Relaxed structures: PbF2

Films of PbF2 with (111) faces were cut to different thicknesses. Each has the bulk's composition, and bare surfaces. The in-plane lattice was held at the bulk's, and all atoms relaxed.

The (111) surface of PbF2 (Fm-3m), 3.5 Å film, relaxed in PBE (GPAW):
3
Lattice="4.237 0 0 -2.1185 3.6693 0 0 0 14.7299" pbc="T T F"
F 0 0 6.546
Pb 2.119 1.223 7.365
F 0 2.446 8.184

The (111) surface of PbF2 (Fm-3m), 6.9 Å film, relaxed in PBE (GPAW) (doubtful):
6
Lattice="4.237 0 0 -2.1185 3.6693 0 0 0 18.1898" pbc="T T F"
F 0 0 6.75
Pb 2.119 1.223 7.412
F 0 2.446 8.388
F 2.119 1.223 9.802
Pb 0 2.446 10.778
F 0 0 11.44

The (111) surface of PbF2 (Fm-3m), 10.4 Å film, relaxed in PBE (GPAW):
9
Lattice="4.237 0 0 -2.1185 3.6693 0 0 0 21.6496" pbc="T T F"
F 0 0 6.699
Pb 2.119 1.223 7.401
F 0 2.446 8.31
F 2.119 1.223 9.902
Pb 0 2.446 10.825
F 0 0 11.748
F 0 2.446 13.339
Pb 0 0 14.249
F 2.119 1.223 14.95

The (111) surface of PbF2 (Fm-3m), 13.8 Å film, relaxed in PBE (GPAW) (doubtful):
12
Lattice="4.237 0 0 -2.1185 3.6693 0 0 0 25.1094" pbc="T T F"
F 0 0 6.752
Pb 2.119 1.223 7.417
F 0 2.446 8.347
F 2.119 1.223 9.865
Pb 0 2.446 10.804
F 0 0 11.612
F 0 2.446 13.498
Pb 0 0 14.305
F 2.119 1.223 15.245
F 0 0 16.762
Pb 2.119 1.223 17.692
F 0 2.446 18.358
